Relaxed structures: SrGa2H2

Films of SrGa2H2 with (11-20) faces were cut to different thicknesses. Each has the bulk's composition, and bare surfaces. The in-plane lattice was held at the bulk's, and all atoms relaxed.

The (11-20) surface of SrGa2H2 (P-3m1), 4.4 Å film, relaxed in PBE (GPAW):
10
Lattice="4.7265 0 0 0 7.6767 0 0 0 15.2177" pbc="T T F"
H 0.601 1.494 6.266
H 4.126 6.183 6.266
Ga 2.31 1.307 6.497
Ga 2.417 6.37 6.497
Sr 0 3.838 6.923
Sr 0 0 8.294
Ga 2.417 2.531 8.72
Ga 2.31 5.146 8.72
H 4.126 2.345 8.952
H 0.601 5.332 8.952

The (11-20) surface of SrGa2H2 (P-3m1), 6.7 Å film, relaxed in PBE (GPAW):
15
Lattice="4.7265 0 0 0 7.6767 0 0 0 17.4354" pbc="T T F"
Ga 2.227 1.268 6.459
H 0.496 1.413 6.481
H 4.23 6.264 6.481
Ga 2.499 6.409 6.459
Sr 0 3.838 6.628
Sr 0 0 8.718
Ga 2.488 2.534 8.718
H 4.249 2.574 8.718
H 0.478 5.103 8.718
Ga 2.239 5.143 8.718
Sr 0 3.838 10.808
Ga 2.227 1.268 10.976
H 0.496 1.413 10.954
H 4.23 6.264 10.954
Ga 2.499 6.409 10.976

The (11-20) surface of SrGa2H2 (P-3m1), 8.9 Å film, relaxed in PBE (GPAW):
20
Lattice="4.7265 0 0 0 7.6767 0 0 0 19.6532" pbc="T T F"
Ga 2.265 1.283 6.43
H 0.53 1.44 6.434
H 4.196 6.237 6.434
Ga 2.462 6.393 6.43
Sr 0 3.838 6.658
Sr 0 0 8.6
Ga 2.501 2.544 8.691
Ga 2.225 5.133 8.691
H 4.255 2.563 8.767
H 0.471 5.114 8.767
H 0.471 1.275 10.886
H 4.255 6.401 10.886
Ga 2.225 1.294 10.962
Ga 2.501 6.382 10.962
Sr 0 3.838 11.054
Sr 0 0 12.995
H 4.196 2.398 13.22
Ga 2.462 2.555 13.223
Ga 2.265 5.122 13.223
H 0.53 5.279 13.22
